Orthorhombic LuTiNO2 from first principles

LuTiNO2 was built from LaTiNO2 (I212121) by replacing La by Lu.

The geometry is from HSE06 (our DFT code, 420 eV cutoff) under symmetry constraints. Values from r2SCAN (our DFT code), the machine-learned potential MACE-MPA-0+D3(BJ) and r2SCAN+rVV10 (our DFT code) follow a separate relaxation.

Computing times, on virtual CPUs of a shared AMD EPYC server
Method | k-points | One run
HSE06 (our DFT code) | 6×6×6 | 69 s on 4 CPUs
HSE06 (VASP) | 3×3×3 | not given
r2SCAN (our DFT code) | 6×6×6 | 62 s on 1 CPU
r2SCAN+rVV10 (our DFT code) | 6×6×6 | 54 s on 2 CPUs
TM (VASP) | 6×6×6 | not given
HISS (our DFT code) | 3×3×3 | 48 s on 1 CPU
MACE-MPA-0+D3(BJ) | n/a | under 1 s on 1 CPU
One run is the wall time to compute the 10-atom cell from scratch, at fixed geometry with those k-points, plus any analysis of its bands, orbitals and charges, which differs between methods. Semilocal runs correct the energies, forces and stresses of HSE06 (VASP) and HISS (our DFT code) for a coarse k-mesh, and a single run's time leaves them out.

A machine-learned potential finds that this structure, once disturbed, distorts and gains at least 15 meV per atom.

Property | HSE06 | r2SCAN | MACE-MPA-0+D3(BJ) | r2SCAN+rVV10
Band gap (eV) | 2.50 | 1.69 | n/a | 1.69
Formation energy (eV/atom) | −2.773 | −2.918 | −2.884 | −2.994
Volume per atom (Å³) | 11.19 | 11.24 | 11.33 | 11.15
Harmonic-mean electron mass (m_e) | n/a | 0.773 | n/a | 0.753
Harmonic-mean hole mass (m_e) | n/a | 0.87 | n/a | 0.87
Highest TO phonon at Γ (cm⁻¹) | n/a | n/a | 798 | n/a

In HSE06 the gap is indirect; the conduction edge is mainly Ti d.

At 0 K, PBEsol in our DFT code finds it unstable, with imaginary vibration at the zone centre (down to 43i cm⁻¹), though the hybrid HISS in our DFT code finds no imaginary vibration at the zone centre.

data_LuTiNO2
_symmetry_space_group_name_H-M 'I212121'
_symmetry_Int_Tables_number 24
_cell_length_a 5.375
_cell_length_b 5.457
_cell_length_c 7.629
_cell_angle_alpha 90
_cell_angle_beta 90
_cell_angle_gamma 90
loop_
_atom_site_label
_atom_site_fract_x
_atom_site_fract_y
_atom_site_fract_z
N1 0 0.25 0.0612
O1 0.3685 0 0.25
O2 0 0.25 0.4313
Ti1 0.25 0.0203 0
Lu1 0.7796 0 0.25

Lu has 2 N at 2.31 and 3 O at 2.21 to 2.28 Å; Ti has 2 N at 1.90 and 4 O at 2.01 to 2.06 Å.